Ni2AuCu (I-4m2)

The starting structure is a calculated one from the Alexandria database (agm003170494).

How was it computed?
We optimised the atoms and lattice with plane-wave PBEsol, keeping the symmetry. We then ran the hybrid HSE06 on the result. For comparison we relaxed it with the machine-learned potential MACE-MPA-0 and r2SCAN.

Computing times, on virtual CPUs of a shared AMD EPYC server
Method | k-points | One run
PBEsol | 13×13×13 | 1.6 min on 1 CPU
r2SCAN | 13×13×13 | 82 s on 1 CPU
HSE06 | 12×12×12 | 88 s on 16 CPUs
MACE-MPA-0 | n/a | under 1 s on 1 CPU
PBEsol+DMFT (w2dynamics) | 10×10×10 | not given
One run is the wall time to compute the 4-atom cell from scratch, at fixed geometry with those k-points, plus any analysis of its bands, orbitals and charges, which differs between methods. DMFT's k-points and times are for primitive cells, which can have fewer atoms, and one run covers its bands and all the iterations of its loop.

The Fermi velocity is from interpolated bands, which at times puts it 10 to 20% too low. HSE06 tends to make a metal's bands too wide and its moments too large, so a GGA is often nearer to measurement. The density of states is a broadened average over interpolated bands, and can be 20% or more from the value at the Fermi level itself. The spins were started parallel, and another order may lie lower.

Where are the atoms?
Tetragonal, I-4m2 (No. 119), with a = 3.668 Å, c = 7.296 Å
Ni 2a (0, 0, 0), 2c (0, 1/2, 1/4)
Cu 2b (0, 0, 1/2)
Au 2d (1/2, 0, 1/4)

What does the calculation predict?
Formation energy (eV/atom): PBEsol gives 0.054, MACE-MPA-0 gives 0.067
Spin moment per atom (μB): PBEsol gives 0.16, HSE06 gives 0.41, r2SCAN gives 0.31
Volume per atom (Å³): PBEsol gives 12.27, MACE-MPA-0 gives 12.91
Bulk modulus (GPa): PBEsol gives 198, MACE-MPA-0 gives 154
Density of states at E_F (states/eV per atom): PBEsol gives 1.30, HSE06 gives 0.39, r2SCAN gives 1.03
Shear modulus (GPa): PBEsol gives 61, MACE-MPA-0 gives 56
Debye temperature from elasticity (K): PBEsol gives 318, MACE-MPA-0 gives 305
Highest phonon at Γ (cm⁻¹): PBEsol gives 247, MACE-MPA-0 gives 216
Mean Fermi velocity (10⁵ m/s): PBEsol gives 2.1, r2SCAN gives 2.5

It has no band gap in PBEsol, and the states at the Fermi level are mainly Ni d. It has none in HSE06 either. The force field EAM disagrees on the shear modulus, giving 38 GPa. Dynamical mean-field theory (PBEsol+DMFT in w2dynamics; U = 8.5 eV and J = 0.93 eV on Ni d) describes the paramagnet at 600 K. Such results depend on U and J. The paramagnet is a Fermi liquid. It has a mass enhancement of 2.3 and no large unscreened d moment.

What is known of its stability?
At 0 K, PBEsol finds no imaginary vibration at the zone centre, though r2SCAN finds it unstable against strain. In PBEsol it is unstable against its elements.